Relaxed structures: SiGe

A uniaxial stress strained SiGe along [100]. Positive strain is tensile. Indices refer to the conventional cell of the ordered crystal (P-4m2). On the cubic axes of the simpler crystal in which Si and Ge aren't told apart, [100] is of the type <110>. The atoms and the rest of the lattice relaxed, so that the only stress is the imposed one.

SiGe (P-4m2), relaxed in LDA (GPAW):
{"group": "P-4m2", "cell": {"a": 3.904, "c": 10.992}, "sites": [["Ge", "1a", 0, 0, 0], ["Ge", "1d", 0, 0, 0.5], ["Ge", "2g", 0, 0.5, 0.3701], ["Si", "2f", 0.5, 0.5, 0.245], ["Si", "2g", 0, 0.5, 0.8745]]}

SiGe (P-4m2), +1% uniaxial strain along [100], relaxed in r2SCAN (VASP):
{"group": "Pmm2", "cell": {"a": 3.925, "b": 3.966, "c": 11.034}, "sites": [["Ge", "1a", 0, 0, 0.4997], ["Ge", "1a", 0, 0, 0.9997], ["Ge", "1b", 0, 0.5, 0.3702], ["Ge", "1c", 0.5, 0, 0.6305], ["Si", "1b", 0, 0.5, 0.8749], ["Si", "1c", 0.5, 0, 0.1257], ["Si", "1d", 0.5, 0.5, 0.2447], ["Si", "1d", 0.5, 0.5, 0.7547]]}

SiGe (P-4m2), +1% uniaxial strain along [100], relaxed in PBEsol (Quantum ESPRESSO):
{"group": "Pmm2", "cell": {"a": 3.923, "b": 3.963, "c": 11.01}, "sites": [["Ge", "1a", 0, 0, 0.4996], ["Ge", "1a", 0, 0, 0.9996], ["Ge", "1b", 0, 0.5, 0.37], ["Ge", "1c", 0.5, 0, 0.6307], ["Si", "1b", 0, 0.5, 0.875], ["Si", "1c", 0.5, 0, 0.1257], ["Si", "1d", 0.5, 0.5, 0.2445], ["Si", "1d", 0.5, 0.5, 0.7548]]}

SiGe (P-4m2), +1% uniaxial strain along [100], relaxed in LDA (GPAW):
{"group": "Pmm2", "cell": {"a": 3.902, "b": 3.943, "c": 10.949}, "sites": [["Ge", "1a", 0, 0, 0.4996], ["Ge", "1a", 0, 0, 0.9996], ["Ge", "1b", 0, 0.5, 0.3704], ["Ge", "1c", 0.5, 0, 0.6303], ["Si", "1b", 0, 0.5, 0.8748], ["Si", "1c", 0.5, 0, 0.1259], ["Si", "1d", 0.5, 0.5, 0.2447], ["Si", "1d", 0.5, 0.5, 0.7547]]}

SiGe (P-4m2), +2% uniaxial strain along [100], relaxed in r2SCAN (VASP):
{"group": "Pmm2", "cell": {"a": 3.924, "b": 4.005, "c": 10.996}, "sites": [["Ge", "1a", 0, 0, 0.4993], ["Ge", "1a", 0, 0, 0.9993], ["Ge", "1b", 0, 0.5, 0.3705], ["Ge", "1c", 0.5, 0, 0.6308], ["Si", "1b", 0, 0.5, 0.8752], ["Si", "1c", 0.5, 0, 0.126], ["Si", "1d", 0.5, 0.5, 0.2444], ["Si", "1d", 0.5, 0.5, 0.7545]]}

SiGe (P-4m2), +2% uniaxial strain along [100], relaxed in PBEsol (Quantum ESPRESSO):
{"group": "Pmm2", "cell": {"a": 3.922, "b": 4.003, "c": 10.966}, "sites": [["Ge", "1a", 0, 0, 0.4993], ["Ge", "1a", 0, 0, 0.9992], ["Ge", "1b", 0, 0.5, 0.3703], ["Ge", "1c", 0.5, 0, 0.6311], ["Si", "1b", 0, 0.5, 0.8753], ["Si", "1c", 0.5, 0, 0.126], ["Si", "1d", 0.5, 0.5, 0.2442], ["Si", "1d", 0.5, 0.5, 0.7546]]}

SiGe (P-4m2), +2% uniaxial strain along [100], relaxed in LDA (GPAW):
{"group": "Pmm2", "cell": {"a": 3.901, "b": 3.982, "c": 10.904}, "sites": [["Ge", "1a", 0, 0, 0.4993], ["Ge", "1a", 0, 0, 0.9992], ["Ge", "1b", 0, 0.5, 0.3707], ["Ge", "1c", 0.5, 0, 0.6308], ["Si", "1b", 0, 0.5, 0.8751], ["Si", "1c", 0.5, 0, 0.1262], ["Si", "1d", 0.5, 0.5, 0.2443], ["Si", "1d", 0.5, 0.5, 0.7544]]}

SiGe (P-4m2), +3% uniaxial strain along [100], relaxed in r2SCAN (VASP):
{"group": "Pmm2", "cell": {"a": 3.924, "b": 4.044, "c": 10.955}, "sites": [["Ge", "1a", 0, 0, 0.499], ["Ge", "1a", 0, 0, 0.999], ["Ge", "1b", 0, 0.5, 0.3707], ["Ge", "1c", 0.5, 0, 0.6312], ["Si", "1b", 0, 0.5, 0.8755], ["Si", "1c", 0.5, 0, 0.1263], ["Si", "1d", 0.5, 0.5, 0.2441], ["Si", "1d", 0.5, 0.5, 0.7542]]}

SiGe (P-4m2), +3% uniaxial strain along [100], relaxed in PBEsol (Quantum ESPRESSO):
{"group": "Pmm2", "cell": {"a": 3.92, "b": 4.042, "c": 10.919}, "sites": [["Ge", "1a", 0, 0, 0.4989], ["Ge", "1a", 0, 0, 0.9988], ["Ge", "1b", 0, 0.5, 0.3706], ["Ge", "1c", 0.5, 0, 0.6315], ["Si", "1b", 0, 0.5, 0.8757], ["Si", "1c", 0.5, 0, 0.1264], ["Si", "1d", 0.5, 0.5, 0.2438], ["Si", "1d", 0.5, 0.5, 0.7543]]}

SiGe (P-4m2), +3% uniaxial strain along [100], relaxed in LDA (GPAW):
{"group": "Pmm2", "cell": {"a": 3.899, "b": 4.021, "c": 10.853}, "sites": [["Ge", "1a", 0, 0, 0.4988], ["Ge", "1a", 0, 0, 0.9987], ["Ge", "1b", 0, 0.5, 0.371], ["Ge", "1c", 0.5, 0, 0.6313], ["Si", "1b", 0, 0.5, 0.8756], ["Si", "1c", 0.5, 0, 0.1267], ["Si", "1d", 0.5, 0.5, 0.2438], ["Si", "1d", 0.5, 0.5, 0.7541]]}

SiGe (P-4m2), +3% uniaxial strain along [100], other dimensions held, relaxed in r2SCAN (VASP):
{"group": "Pmm2", "cell": {"a": 3.926, "b": 4.044, "c": 11.073}, "sites": [["Ge", "1a", 0, 0, 0.4991], ["Ge", "1a", 0, 0, 0.999], ["Ge", "1b", 0, 0.5, 0.3707], ["Ge", "1c", 0.5, 0, 0.6311], ["Si", "1b", 0, 0.5, 0.8754], ["Si", "1c", 0.5, 0, 0.1262], ["Si", "1d", 0.5, 0.5, 0.2441], ["Si", "1d", 0.5, 0.5, 0.7543]]}

SiGe (P-4m2), +3% uniaxial strain along [100], other dimensions held, relaxed in PBEsol (Quantum ESPRESSO):
{"group": "Pmm2", "cell": {"a": 3.924, "b": 4.042, "c": 11.052}, "sites": [["Ge", "1a", 0, 0, 0.4991], ["Ge", "1a", 0, 0, 0.9989], ["Ge", "1b", 0, 0.5, 0.3707], ["Ge", "1c", 0.5, 0, 0.6314], ["Si", "1b", 0, 0.5, 0.8755], ["Si", "1c", 0.5, 0, 0.1262], ["Si", "1d", 0.5, 0.5, 0.2439], ["Si", "1d", 0.5, 0.5, 0.7543]]}

SiGe (P-4m2), +3% uniaxial strain along [100], other dimensions held, relaxed in LDA (GPAW):
{"group": "Pmm2", "cell": {"a": 3.904, "b": 4.021, "c": 10.992}, "sites": [["Ge", "1a", 0, 0, 0.499], ["Ge", "1a", 0, 0, 0.9989], ["Ge", "1b", 0, 0.5, 0.371], ["Ge", "1c", 0.5, 0, 0.631], ["Si", "1b", 0, 0.5, 0.8754], ["Si", "1c", 0.5, 0, 0.1264], ["Si", "1d", 0.5, 0.5, 0.2441], ["Si", "1d", 0.5, 0.5, 0.7542]]}
